Computed properties of Ga2AlBi3 (P-3m1)

Ga2AlBi3 was derived from Tl2InBi3 (P-3m1; itself made from TlBi by substitution) by replacing Tl by Ga, then replacing In by Al.

PBEsol: plane-wave DFT (VASP), gave the structure
PET-OMAD-S: machine-learned potential, relaxed for itself

Computing times, on virtual CPUs of a shared server
Method | k-points | One run
PBEsol (VASP) | 8×8×6 | 1.8 min on 1 CPU
PET-OMAD-S | n/a | under 1 s on 1 CPU
One run is the wall time to compute the 6-atom cell from scratch, at fixed geometry with those k-points, plus any analysis of its bands, orbitals and charges, which differs between methods.

A machine-learned potential finds that this structure, once disturbed, distorts and gains at least 53 meV per atom. The density of states is a broadened average over interpolated bands, and can be 20% or more from the value at the Fermi level itself. A review of the runs doubts the density of states from PBEsol (VASP), as the k-mesh, or the interpolation on it, may be too coarse.

{"space_group": "P-3m1 (No. 164)", "abc_angstrom": [5.313, 5.313, 6.1], "angles": [90, 90, 120], "sites": [["Al", "1a", 0, 0, 0], ["Ga", "2d", 0.6667, 0.3333, 0.3934], ["Bi", "2d", 0.3333, 0.6667, 0.1043], ["Bi", "1b", 0, 0, 0.5]]}

At 0 K, PET-OMAD-S finds a vibration that is very soft or unstable. In PBEsol it is unstable against its elements.

Property | Method and value
Formation energy (eV/atom) | PBEsol gives 0.134, PET-OMAD-S gives 0.133
Volume per atom (Å³) | PBEsol gives 24.85, PET-OMAD-S gives 25.27
Bulk modulus (GPa) | PET-OMAD-S gives 47
Density of states at E_F (states/eV per atom) | PBEsol gives 0.53

It has no band gap in PBEsol.